Relaxed structures: Ba2Cu

In Ba2Cu, a fraction x of the Cu atoms was replaced by Au. Every composition used one cell of 12 atoms with 4 of these sites, and the atoms and the lattice relaxed.

Ba2Cu (C2/m), relaxed in r2SCAN:
{"group": "C2/m", "cell": {"a": 5.659, "b": 5.667, "c": 8.071, "beta": 110.47}, "sites": [["Ba", "4i", 0.1222, 0.5, 0.2442], ["Cu", "2a", 0, 0, 0]]}

Ba2Cu (C2/m), relaxed in PBEsol:
{"group": "C2/m", "cell": {"a": 5.528, "b": 5.532, "c": 7.769, "beta": 110.75}, "sites": [["Ba", "4i", 0.124, 0.5, 0.2483], ["Cu", "2a", 0, 0, 0]]}

Ba2Cu (C2/m), relaxed in r2SCAN+rVV10:
{"group": "C2/m", "cell": {"a": 5.605, "b": 5.602, "c": 7.973, "beta": 110.51}, "sites": [["Ba", "4i", 0.1224, 0.5, 0.2456], ["Cu", "2a", 0, 0, 0]]}

Ba2Cu (C2/m), relaxed in HSE06:
{"group": "C2/m", "cell": {"a": 5.755, "b": 5.767, "c": 8.103, "beta": 110.77}, "sites": [["Ba", "4i", 0.1252, 0.5, 0.25], ["Cu", "2a", 0, 0, 0]]}

Ba8Cu3Au (C2/m), relaxed in PBEsol:
{"group": "C2/m", "cell": {"a": 11.12, "b": 11.129, "c": 7.808, "beta": 110.78}, "sites": [["Au", "2a", 0, 0, 0], ["Ba", "4i", 0.1873, 0.5, 0.7543], ["Ba", "4i", 0.1884, 0, 0.7493], ["Ba", "8j", 0.0621, 0.251, 0.2485], ["Cu", "2b", 0, 0.5, 0], ["Cu", "4e", 0.25, 0.25, 0]]}

Ba4CuAu (P2/m), relaxed in r2SCAN:
{"group": "P2/m", "cell": {"a": 5.708, "b": 5.712, "c": 8.12, "beta": 110.57}, "sites": [["Au", "1a", 0, 0, 0], ["Ba", "2m", 0.3775, 0, 0.7557], ["Ba", "2n", 0.1228, 0.5, 0.2449], ["Cu", "1e", 0.5, 0.5, 0]]}

Ba4CuAu (P2/m), relaxed in PBEsol:
{"group": "P2/m", "cell": {"a": 5.59, "b": 5.595, "c": 7.844, "beta": 110.81}, "sites": [["Au", "1a", 0, 0, 0], ["Ba", "2m", 0.3758, 0, 0.7519], ["Ba", "2n", 0.1245, 0.5, 0.2486], ["Cu", "1e", 0.5, 0.5, 0]]}

Ba4CuAu (P2/m), relaxed in r2SCAN+rVV10:
{"group": "P2/m", "cell": {"a": 5.656, "b": 5.651, "c": 8.02, "beta": 110.61}, "sites": [["Au", "1a", 0, 0, 0], ["Ba", "2m", 0.3772, 0, 0.7541], ["Ba", "2n", 0.1231, 0.5, 0.2465], ["Cu", "1e", 0.5, 0.5, 0]]}

Ba4CuAu (P2/m), relaxed in HSE06:
{"group": "P2/m", "cell": {"a": 5.769, "b": 5.781, "c": 8.128, "beta": 110.75}, "sites": [["Au", "1a", 0, 0, 0], ["Ba", "2m", 0.3757, 0, 0.7517], ["Ba", "2n", 0.1246, 0.5, 0.2484], ["Cu", "1e", 0.5, 0.5, 0]]}

Ba8CuAu3 (C2/m), relaxed in PBEsol:
{"group": "C2/m", "cell": {"a": 11.23, "b": 11.241, "c": 7.865, "beta": 110.86}, "sites": [["Au", "2a", 0, 0, 0], ["Au", "4e", 0.25, 0.25, 0], ["Ba", "4i", 0.1873, 0.5, 0.7533], ["Ba", "4i", 0.1881, 0, 0.7498], ["Ba", "8j", 0.0622, 0.2507, 0.2482], ["Cu", "2b", 0, 0.5, 0]]}

Ba2Au (C2/m), relaxed in r2SCAN:
{"group": "C2/m", "cell": {"a": 5.746, "b": 5.75, "c": 8.152, "beta": 110.6}, "sites": [["Au", "2a", 0, 0, 0], ["Ba", "4i", 0.1216, 0.5, 0.2449]]}

Ba2Au (C2/m), relaxed in PBEsol:
{"group": "C2/m", "cell": {"a": 5.639, "b": 5.644, "c": 7.889, "beta": 110.89}, "sites": [["Au", "2a", 0, 0, 0], ["Ba", "4i", 0.1245, 0.5, 0.2482]]}
